Orthorhombic LaPdFeGe2 from first principles

The starting structure is that of HoRh2Ge2 (I4/mmm), with Rh replaced by equal parts of Fe and Pd and Ho replaced by La in one ordered arrangement.

Structure relaxed by PBEsol in the program GPAW. Also run on that structure: r2SCAN (VASP). Relaxed separately: the machine-learned potential PET-OMat-S.

Computing times, on virtual CPUs of a shared server
Method | k-points | One run
PBEsol (GPAW) | 6×6×5 | 4.8 min on 8 CPUs
r2SCAN (VASP) | 6×6×5 | not given
PET-OMat-S | n/a | under 1 s on 1 CPU
One run is the wall time to compute the 10-atom cell from scratch, at fixed geometry with those k-points, plus any analysis of its bands, orbitals and charges, which differs between methods.

The relaxed crystal lies within 0.1 Å of the higher symmetry I-4m2. In a test of crystals so near a higher symmetry, about one in twenty had stopped over 1 meV per atom short of its minimum. The density of states is a broadened average over interpolated bands, and can be 20% or more from the value at the Fermi level itself. Bulk LaPdFeGe2 was computed with one antiparallel order, which can lower its symmetry. At its relaxed geometry under PBEsol, the parallel order ends about 50 meV per magnetic atom higher, and no other order was tried.

The crystal is orthorhombic (F222). Its 10-atom cell in fractional coordinates:
a, b, c = 5.9, 5.9, 5.998 Å; α, β, γ = 90°, 90°, 119.1°
Fe 0.5 0 0.75
Fe 0 0.5 0.25
Ge 0.1278 0.8722 0.5
Ge 0.8722 0.1278 0.5
Ge 0.6278 0.3722 0
Ge 0.3722 0.6278 0
Pd 0.5 0 0.25
Pd 0 0.5 0.75
La 0 0 0
La 0.5 0.5 0.5

Formation energy (eV/atom): PBEsol gives −0.673, PET-OMat-S gives −0.632
Volume per atom (Å³): PBEsol gives 18.24, PET-OMat-S gives 19.06
Bulk modulus (GPa): PET-OMat-S gives 84
Density of states within 0.4 eV of E_F (states/eV per atom): PBEsol gives 0.75, r2SCAN gives 0.57

It has no band gap in PBEsol.

At 0 K, PET-OMat-S finds no imaginary vibration in a supercell of 80 atoms.